SnSi2C3 (Cmc21)

SnSi2C3 was modelled from SiC (R3m; itself made from C by substitution) by relaxing it anew from the wurtzite structure, then replacing 33.3% of the Si by Sn in an ordered pattern.

How was it computed?
Structure relaxed by PBEsol in a DFT program. Also run on that structure: the hybrid HSE06. Relaxed separately: the machine-learned potential SevenNet-l3i5.

The formation energy's elemental references include diamond-cubic C.

Where are the atoms?
The crystal is orthorhombic (Cmc21). Its primitive cell in fractional coordinates:
a, b, c = 5.279, 5.592, 5.585 Å; α, β, γ = 119.96°, 90°, 90°
C 0.8594 0.2957 0.999
C 0.9095 0.6667 0.6301
C 0.8594 0.0376 0.37
C 0.3594 0.0376 0.6676
C 0.3594 0.2957 0.2967
C 0.4095 0.6667 0.0365
Si 0.4985 0.3238 0.9995
Si 0.4985 0.0095 0.3423
Si 0.9985 0.0095 0.6672
Si 0.9985 0.3238 0.3243
Sn 0.4997 0.6667 0.6564
Sn 0.9997 0.6667 0.0103

What does the calculation predict?
Property | Method and value
Band gap (eV) | PBEsol gives 2.39, HSE06 gives 3.41
Formation energy (eV/atom) | PBEsol gives 0.085, SevenNet-l3i5 gives 0.143
Volume per atom (Å³) | PBEsol gives 11.90, SevenNet-l3i5 gives 12.11
Mean static permittivity | PBEsol gives 12.2
Bulk modulus (GPa) | PBEsol gives 192, SevenNet-l3i5 gives 175

In PBEsol the gap is indirect; the valence edge is mainly C p.

What is known of its stability?
At 0 K, PBEsol finds no imaginary vibration at the zone centre. In PBEsol it is unstable against its elements.

Computing times, on virtual CPUs of a shared Intel Xeon (Granite Rapids) server
Method | k-points | One run
PBEsol | 5×5×5 | 56 s on 1 CPU
r2SCAN | 5×5×5 | 31 s on 1 CPU
HSE06 | 3×3×3 | 1.8 min on 1 CPU
SevenNet-l3i5 | n/a | under 1 s on 1 CPU
One run is the wall time to compute the 12-atom cell from scratch, at fixed geometry with those k-points, plus any analysis of its bands, orbitals and charges, which differs between methods.